Relaxed structures: SiGe

In SiGe, a fraction x of the Ge atoms was replaced by C. Every composition used one cell of 12 atoms with 6 of these sites, and the atoms and the lattice relaxed.

Si3Ge2C (Pm), relaxed in PBE (VASP):
{"group": "Pm", "cell": {"a": 6.368, "b": 3.641, "c": 9.075, "beta": 90.34}, "sites": [["C", "1b", 0.1597, 0.5, 0.0706], ["C", "1b", 0.8465, 0.5, 0.684], ["Ge", "1a", 0.3213, 0, 0.6541], ["Ge", "1a", 0.3253, 0, 0.3898], ["Ge", "1b", 0.5326, 0.5, 0.7496], ["Ge", "1b", 0.8488, 0.5, 0.4534], ["Si", "1a", 0.024, 0, 0.0051], ["Si", "1a", 0.6708, 0, 0.0944], ["Si", "1a", 0.6795, 0, 0.3484], ["Si", "1a", 0.973, 0, 0.7479], ["Si", "1b", 0.1543, 0.5, 0.2869], ["Si", "1b", 0.4643, 0.5, 0.0159]]}

Si6GeC5 (Pm), relaxed in PBE (VASP):
{"group": "Pm", "cell": {"a": 5.751, "b": 3.181, "c": 8.157, "beta": 90.27}, "sites": [["C", "1a", 0.3278, 0, 0.5947], ["C", "1b", 0.1892, 0.5, 0.9129], ["C", "1b", 0.53, 0.5, 0.2736], ["C", "1b", 0.7968, 0.5, 0.3427], ["C", "1b", 0.8135, 0.5, 0.5451], ["Ge", "1a", 0.345, 0, 0.3514], ["Si", "1a", 0.0478, 0, 0.9879], ["Si", "1a", 0.6588, 0, 0.6271], ["Si", "1a", 0.6854, 0, 0.9018], ["Si", "1a", 0.9549, 0, 0.2635], ["Si", "1b", 0.1704, 0.5, 0.6657], ["Si", "1b", 0.4804, 0.5, 0.0336]]}

SiC (Pm), relaxed in PBE (VASP):
{"group": "Pm", "cell": {"a": 5.439, "b": 3.056, "c": 7.984, "beta": 90.66}, "sites": [["C", "1a", 0.3372, 0, 0.5587], ["C", "1a", 0.3438, 0, 0.3649], ["C", "1b", 0.1829, 0.5, 0.8865], ["C", "1b", 0.4945, 0.5, 0.2945], ["C", "1b", 0.7991, 0.5, 0.3474], ["C", "1b", 0.8342, 0.5, 0.5512], ["Si", "1a", 0.0549, 0, 0.9832], ["Si", "1a", 0.6669, 0, 0.6308], ["Si", "1a", 0.6677, 0, 0.9147], ["Si", "1a", 0.9951, 0, 0.2723], ["Si", "1b", 0.1728, 0.5, 0.6451], ["Si", "1b", 0.4507, 0.5, 0.0507]]}
